Relaxed structures: HfZrO4

Shear strain was applied to HfZrO4 between [1-100] and [11-20]. The strain is the decrease of the right angle between them, in hundredths of a radian. Only the atoms relaxed in the strained cells.

HfZrO4 (P-3m1), relaxed in PBE+D3(BJ) (VASP):
{"group": "P-3m1", "cell": {"a": 3.246, "c": 18.423}, "sites": [["Hf", "2c", 0, 0, 0.3747], ["O", "2d", "1/3", "2/3", 0.1776], ["O", "2d", "1/3", "2/3", 0.4266], ["O", "2d", "1/3", "2/3", 0.6772], ["O", "2d", "1/3", "2/3", 0.9282], ["Zr", "2c", 0, 0, 0.1247]]}

HfZrO4 (P-3m1), +2.25% shear strain between [1-100] and [11-20], relaxed in PBE+D3(BJ) (VASP):
{"group": "P-1", "cell": {"a": 3.215, "b": 3.247, "c": 18.423, "alpha": 90.0, "beta": 90.0, "gamma": 119.03}, "sites": [["Hf", "2i", 0, 0.0001, 0.3747], ["O", "2i", 0.3335, 0.6649, 0.8224], ["O", "2i", 0.3335, 0.6649, 0.5734], ["O", "2i", 0.3335, 0.6651, 0.0718], ["O", "2i", 0.3335, 0.6652, 0.3228], ["Zr", "2i", 0, 0.0001, 0.1247]]}

HfZrO4 (P-3m1), +4.5% shear strain between [1-100] and [11-20], relaxed in PBE+D3(BJ) (VASP):
{"group": "P-1", "cell": {"a": 3.183, "b": 3.247, "c": 18.423, "alpha": 90.0, "beta": 90.0, "gamma": 118.05}, "sites": [["Hf", "2i", 0, 0.9997, 0.6253], ["O", "2i", 0.3338, 0.6637, 0.0718], ["O", "2i", 0.3339, 0.6632, 0.8224], ["O", "2i", 0.3339, 0.6638, 0.3227], ["O", "2i", 0.3339, 0.6634, 0.5733], ["Zr", "2i", 0, 0.9997, 0.8753]]}

HfZrO4 (P-3m1), +6.75% shear strain between [1-100] and [11-20], relaxed in PBE+D3(BJ) (VASP):
{"group": "P-1", "cell": {"a": 3.152, "b": 3.248, "c": 18.423, "alpha": 90.0, "beta": 90.0, "gamma": 117.07}, "sites": [["Hf", "2i", 0.0004, 0.0021, 0.3746], ["O", "2i", 0.3342, 0.6602, 0.5734], ["O", "2i", 0.3344, 0.6604, 0.8224], ["O", "2i", 0.3346, 0.6635, 0.0716], ["O", "2i", 0.335, 0.6643, 0.3226], ["Zr", "2i", 0.0001, 0.0016, 0.1246]]}
